Relaxed structures: Mg2Cd2ZnS5

Films of Mg2Cd2ZnS5 with (010) faces were cut to different thicknesses. Each has the bulk's composition, and bare surfaces. Indices refer to the conventional cell of the ordered crystal (Cm). The in-plane lattice was held at the bulk's, and all atoms relaxed.

The (010) surface of Mg2Cd2ZnS5 (Cm), 4.0 Å film, relaxed in HSE06:
20
Lattice="12.1047 0.0096 0 -2.7217 9.5009 0 0 0 14.9971" pbc="T T F"
S -1.249 8.965 6.206
S 2.823 3.216 6.289
S 4.206 7.161 6.316
S 8.472 1.399 6.454
S 9.544 5.043 6.55
Mg 3.13 0.973 6.975
Cd -0.867 6.73 7.138
Cd 4.44 4.854 7.157
Mg 5.813 8.652 7.224
Zn 9.922 2.934 7.293
Zn 2.509 7.68 7.704
Cd 11.854 0.108 7.84
Mg 1.121 3.897 7.773
Cd 6.546 1.984 7.859
Mg 7.821 5.728 8.023
S 4.853 0.287 8.447
S 1.059 6.145 8.543
S -0.485 2.406 8.681
S 7.515 7.972 8.708
S 6.164 4.219 8.791

The (010) surface of Mg2Cd2ZnS5 (Cm), 4.0 Å film, relaxed in PBEsol:
20
Lattice="12.0168 0 0 -2.7094 9.4312 0 0 0 14.9971" pbc="T T F"
S -1.242 8.892 6.2
S 2.801 3.191 6.288
S 4.147 7.088 6.309
S 8.409 1.401 6.41
S 9.517 4.984 6.515
Mg 3.113 0.961 7.034
Cd 4.394 4.81 7.193
Cd -0.857 6.691 7.173
Zn 9.849 2.895 7.29
Mg 5.727 8.599 7.253
Mg 1.074 3.884 7.744
Zn 2.486 7.611 7.707
Cd 11.757 0.094 7.804
Cd 6.506 1.976 7.824
Mg 7.767 5.677 7.963
S 4.863 0.268 8.482
S 1.046 6.117 8.587
S -0.506 2.372 8.688
S 7.455 7.907 8.709
S 6.122 4.177 8.798

The (010) surface of Mg2Cd2ZnS5 (Cm), 4.0 Å film, relaxed in r2SCAN:
20
Lattice="12.0871 0.0062 0 -2.7204 9.487 0 0 0 14.9971" pbc="T T F"
S -1.248 8.948 6.193
S 2.815 3.208 6.3
S 4.184 7.148 6.308
S 8.477 1.401 6.438
S 9.546 5.022 6.556
Mg 3.128 0.965 6.982
Cd 4.421 4.85 7.182
Cd -0.862 6.729 7.162
Mg 5.786 8.642 7.227
Zn 9.908 2.924 7.298
Zn 2.504 7.664 7.699
Cd 11.825 0.11 7.815
Cd 6.542 1.989 7.835
Mg 1.102 3.895 7.77
Mg 7.811 5.711 8.016
S 4.863 0.276 8.441
S 1.073 6.141 8.559
S -0.5 2.402 8.689
S 7.498 7.955 8.698
S 6.156 4.208 8.804

The (010) surface of Mg2Cd2ZnS5 (Cm), 6.0 Å film, relaxed in HSE06:
30
Lattice="12.1047 0.0096 0 -2.7217 9.5009 0 0 0 16.9943" pbc="T T F"
S -1.308 9.014 6.31
S 8.243 1.444 6.351
S 2.634 3.231 6.408
S 9.422 5.103 6.429
S 3.98 7.285 6.45
Mg 3.223 0.968 6.763
Cd 4.387 4.888 6.785
Cd -0.823 6.659 6.797
Mg 5.895 8.647 6.791
Zn 9.847 2.934 6.903
S 4.804 0.372 8.497
Cd 6.909 1.845 8.497
S -0.649 2.404 8.497
Mg 1.443 3.721 8.497
S 6.147 4.276 8.497
Mg 8.19 5.613 8.497
S 0.967 6.137 8.497
Zn 2.86 7.615 8.497
S 7.47 7.979 8.497
Cd -2.543 9.465 8.497
Zn 9.847 2.934 10.091
Mg 3.223 0.968 10.231
Cd 4.387 4.888 10.209
Cd -0.823 6.659 10.198
Mg 5.895 8.647 10.203
S 3.98 7.285 10.545
S 8.243 1.444 10.643
S 2.634 3.231 10.586
S 9.422 5.103 10.565
S -1.308 9.014 10.684

The (010) surface of Mg2Cd2ZnS5 (Cm), 6.0 Å film, relaxed in PBEsol:
30
Lattice="12.0168 0 0 -2.7094 9.4312 0 0 0 16.9943" pbc="T T F"
S 8.167 1.452 6.342
S -1.324 8.94 6.305
S 2.598 3.209 6.393
S 9.36 5.046 6.42
S 3.922 7.228 6.451
Mg 3.21 0.952 6.777
Cd 4.328 4.853 6.835
Mg 5.845 8.587 6.807
Zn 9.76 2.905 6.949
Cd -0.832 6.613 6.853
S 4.804 0.352 8.497
Cd 6.884 1.82 8.497
S -0.65 2.367 8.497
Mg 1.436 3.685 8.497
S 6.1 4.227 8.497
Mg 8.148 5.554 8.497
S 0.982 6.105 8.497
Zn 2.862 7.555 8.497
S 7.431 7.915 8.497
Cd -2.501 9.388 8.497
Zn 9.76 2.905 10.046
Cd -0.832 6.613 10.141
Mg 3.21 0.952 10.217
Cd 4.328 4.853 10.159
Mg 5.845 8.587 10.187
S 3.922 7.228 10.543
S 2.598 3.209 10.602
S 9.36 5.046 10.574
S 8.167 1.452 10.652
S -1.324 8.94 10.689

The (010) surface of Mg2Cd2ZnS5 (Cm), 6.0 Å film, relaxed in r2SCAN:
30
Lattice="12.0871 0.0062 0 -2.7204 9.487 0 0 0 16.9943" pbc="T T F"
S 8.237 1.448 6.345
S -1.311 8.995 6.303
S 2.62 3.221 6.406
S 9.41 5.083 6.432
S 3.963 7.286 6.453
Mg 3.225 0.96 6.756
Cd 4.358 4.889 6.806
Cd -0.822 6.645 6.822
Mg 5.891 8.636 6.787
Zn 9.819 2.93 6.928
S 4.801 0.363 8.497
Cd 6.908 1.836 8.497
S -0.657 2.398 8.497
Mg 1.435 3.708 8.497
S 6.137 4.264 8.497
Mg 8.177 5.6 8.497
S 0.993 6.13 8.497
Zn 2.868 7.611 8.497
S 7.46 7.963 8.497
Cd -2.529 9.447 8.497
Zn 9.819 2.93 10.066
Mg 3.225 0.96 10.238
Cd 4.358 4.889 10.188
Cd -0.822 6.645 10.172
Mg 5.891 8.636 10.207
S 3.963 7.286 10.542
S 8.237 1.448 10.649
S 2.62 3.221 10.588
S 9.41 5.083 10.562
S -1.311 8.995 10.691

The (010) surface of Mg2Cd2ZnS5 (Cm), 8.0 Å film, relaxed in HSE06:
40
Lattice="12.1047 0.0096 0 -2.7217 9.5009 0 0 0 18.9914" pbc="T T F"
S -1.321 9.018 6.231
S 8.293 1.442 6.314
S 2.655 3.238 6.366
S 9.418 5.098 6.402
S 3.948 7.272 6.432
Mg 3.164 0.976 6.848
Cd 4.372 4.898 6.901
Cd -0.88 6.69 6.875
Mg 5.814 8.658 6.912
Zn 9.834 2.956 7.001
Cd 0.051 0.004 8.288
Cd 6.853 1.862 8.328
Mg 1.41 3.753 8.366
Mg 8.158 5.639 8.395
Zn 2.757 7.61 8.392
S 4.779 0.375 8.532
S 0.896 6.147 8.538
S -0.67 2.445 8.576
S 6.14 4.284 8.559
S 7.414 7.977 8.561
S 2.722 3.222 10.43
S 4.022 7.2 10.415
S -1.273 9.029 10.432
S 8.31 1.401 10.453
S 9.47 5.131 10.46
Mg 3.467 0.883 10.596
Zn 10.171 2.865 10.599
Mg 6.102 8.509 10.626
Cd 4.743 4.759 10.704
Cd -0.56 6.608 10.664
Zn 2.42 7.702 11.991
Cd 11.785 0.153 12.091
Cd 6.534 1.944 12.117
Mg 1.123 3.903 12.079
Mg 7.855 5.732 12.144
S 4.727 0.343 12.589
S 11.361 2.527 12.56
S 7.346 7.993 12.625
S 0.88 6.187 12.677
S 6.092 4.272 12.761

The (010) surface of Mg2Cd2ZnS5 (Cm), 8.0 Å film, relaxed in PBEsol:
40
Lattice="12.0168 0 0 -2.7094 9.4312 0 0 0 18.9914" pbc="T T F"
S -1.343 8.946 6.24
S 8.221 1.448 6.313
S 2.632 3.216 6.342
S 9.368 5.039 6.392
S 3.887 7.211 6.446
Mg 3.139 0.962 6.888
Cd -0.892 6.651 6.944
Zn 9.747 2.926 7.047
Cd 4.316 4.862 6.96
Mg 5.747 8.602 6.966
Cd 0.058 0.001 8.3
Cd 6.815 1.846 8.333
Mg 1.397 3.723 8.347
Mg 8.118 5.582 8.387
Zn 2.745 7.546 8.406
S 4.774 0.355 8.55
S -0.675 2.415 8.589
S 6.094 4.242 8.572
S 0.897 6.113 8.56
S 7.365 7.908 8.591
S 8.26 1.398 10.431
S 2.712 3.193 10.4
S 9.428 5.07 10.441
S 3.979 7.131 10.403
S -1.269 8.957 10.419
Mg 3.464 0.866 10.604
Zn 10.108 2.83 10.585
Mg 6.051 8.439 10.645
Cd 4.711 4.716 10.692
Cd -0.548 6.561 10.659
Zn 2.384 7.642 11.945
Cd 11.679 0.146 12.031
Cd 6.471 1.936 12.048
Mg 1.093 3.887 12.025
Mg 7.792 5.678 12.104
S 11.25 2.496 12.545
S 4.715 0.324 12.6
S 7.286 7.932 12.649
S 0.858 6.164 12.678
S 6.02 4.23 12.752

The (010) surface of Mg2Cd2ZnS5 (Cm), 8.0 Å film, relaxed in r2SCAN:
40
Lattice="12.0871 0.0062 0 -2.7204 9.487 0 0 0 18.9914" pbc="T T F"
S -1.328 9.001 6.219
S 8.294 1.446 6.309
S 2.647 3.231 6.367
S 9.407 5.077 6.412
S 3.925 7.269 6.438
Mg 3.163 0.968 6.839
Cd 4.349 4.899 6.933
Cd -0.885 6.684 6.906
Mg 5.803 8.646 6.91
Zn 9.81 2.951 7.027
Cd 0.05 0.005 8.281
Cd 6.852 1.853 8.326
Mg 1.406 3.744 8.367
Mg 8.149 5.624 8.403
Zn 2.757 7.602 8.398
S 4.776 0.367 8.528
S 0.911 6.141 8.546
S -0.676 2.444 8.583
S 6.132 4.271 8.571
S 7.399 7.959 8.561
S 8.315 1.4 10.445
S 2.716 3.212 10.43
S 4.007 7.191 10.408
S -1.272 9.011 10.42
S 9.459 5.113 10.464
Mg 3.465 0.877 10.589
Zn 10.16 2.862 10.594
Mg 6.089 8.491 10.624
Cd 4.734 4.752 10.711
Cd -0.551 6.594 10.665
Zn 2.406 7.692 11.965
Cd 11.752 0.158 12.059
Cd 6.519 1.943 12.085
Mg 1.12 3.899 12.081
Mg 7.846 5.715 12.152
S 4.724 0.331 12.579
S 11.329 2.529 12.553
S 7.33 7.977 12.625
S 0.89 6.186 12.682
S 6.076 4.261 12.772
